Relaxed structures: MnFeSn

In MnFeSn, every Fe atom was replaced by Co, Ni or Cu. Each began in the structure of MnFeSn, and the atoms and the lattice relaxed within its symmetry.

MnFeSn (Pnma), spin-polarized, relaxed in r2SCAN:
{"group": "Pnma", "cell": {"a": 5.338, "b": 4.299, "c": 8.412}, "sites": [["Fe", "4c", 0.124, 0.25, 0.4779], ["Mn", "4c", 0.1694, 0.25, 0.8089], ["Sn", "4c", 0.1435, 0.25, 0.1374]]}

MnFeSn (Pnma), spin-polarized, relaxed in HSE06:
{"group": "Pnma", "cell": {"a": 5.479, "b": 4.289, "c": 8.726}, "sites": [["Fe", "4c", 0.1245, 0.25, 0.4751], ["Mn", "4c", 0.17, 0.25, 0.8084], ["Sn", "4c", 0.1432, 0.25, 0.1352]]}

MnCoSn (Cmcm), spin-polarized, relaxed in r2SCAN:
{"group": "Cmcm", "cell": {"a": 4.362, "b": 7.54, "c": 5.49}, "sites": [["Co", "4c", 0, 0.1675, 0.75], ["Mn", "4b", 0, 0.5, 0], ["Sn", "4c", 0, 0.1662, 0.25]]}

MnCoSn (Cmcm), spin-polarized, relaxed in PBEsol:
{"group": "Cmcm", "cell": {"a": 4.294, "b": 7.457, "c": 5.246}, "sites": [["Co", "4c", 0, 0.3343, 0.25], ["Mn", "4a", 0, 0, 0], ["Sn", "4c", 0, 0.3329, 0.75]]}

MnNiSn (Cmcm), spin-polarized, relaxed in PBEsol:
{"group": "Cmcm", "cell": {"a": 4.313, "b": 7.47, "c": 5.347}, "sites": [["Mn", "4b", 0, 0.5, 0], ["Ni", "4c", 0, 0.1671, 0.25], ["Sn", "4c", 0, 0.1665, 0.75]]}

MnCuSn (Pnma), spin-polarized, relaxed in PBEsol:
{"group": "Pnma", "cell": {"a": 4.937, "b": 4.174, "c": 8.989}, "sites": [["Cu", "4c", 0.1417, 0.25, 0.5033], ["Mn", "4c", 0.2163, 0.25, 0.821], ["Sn", "4c", 0.139, 0.25, 0.1391]]}
